Tetragonal Mg5InAl from first principles

The starting structure is a calculated one from the Alexandria database (agm005791638).

How was it computed?
We optimised the atoms and lattice with plane-wave r2SCAN in our DFT code, keeping the symmetry. For comparison we relaxed it with PBEsol (our DFT code) and the machine-learned potential SevenNet-0.

Computing times, on virtual CPUs of a shared AMD EPYC server
Method | k-points | One run
r2SCAN (our DFT code) | 8×8×5 | 42 s on 1 CPU
PBEsol (our DFT code) | 8×8×5 | 21 s on 1 CPU
SCAN+rVV10 (VASP) | 8×8×5 | not given
r2SCAN+D3(BJ) (our DFT code) | 8×8×5 | 26 s on 1 CPU
HSE06 (our DFT code) | 7×7×4 | 39 s on 4 CPUs
SevenNet-0 | n/a | under 1 s on 1 CPU
One run is the wall time to compute the 7-atom cell from scratch, at fixed geometry with those k-points, plus any analysis of its bands, orbitals and charges, which differs between methods.

The resistivity is only the part that phonons cause in a perfect, ordered crystal, by the Boltzmann equation with harmonic phonons and no thermal expansion. In tests, half of 74 compounds measured 1.1 to 2 times r2SCAN's value, or 1.2 to 2.1 times PBEsol's, in part from their defects. A quarter measured more, carbides often several times as much, and a few about a third less than was computed. The mean over directions is the inverse of the mean conductivity, and is near a polycrystal's value.

Where are the atoms?
The crystal is tetragonal (P4/mmm). Its primitive cell in POSCAR format:
Mg5InAl
1.0
4.6276 0 0
0 4.6276 0
0 0 7.5859
Mg Al In
5 1 1
Direct
0 0 0
0 0.5 0.2852
0 0.5 0.7148
0.5 0 0.2852
0.5 0 0.7148
0.5 0.5 0.5
0.5 0.5 0

What does the calculation predict?
Method | Formation energy (eV/atom) | Volume per atom (Å³) | Resistivity from phonons at 300 K (mean over directions), in μΩ cm | Bulk modulus (GPa)
r2SCAN | 0.029 | 23.21 | 9.40 | n/a
PBEsol | 0.036 | 23.07 | 9.42 | 40
SevenNet-0 | 0.032 | 23.80 | n/a | 36

It has no band gap in r2SCAN. It has none in HSE06 either.

What is known of its stability?
At 0 K, r2SCAN finds no imaginary vibration in a supercell of 126 atoms. In r2SCAN it is unstable against its elements.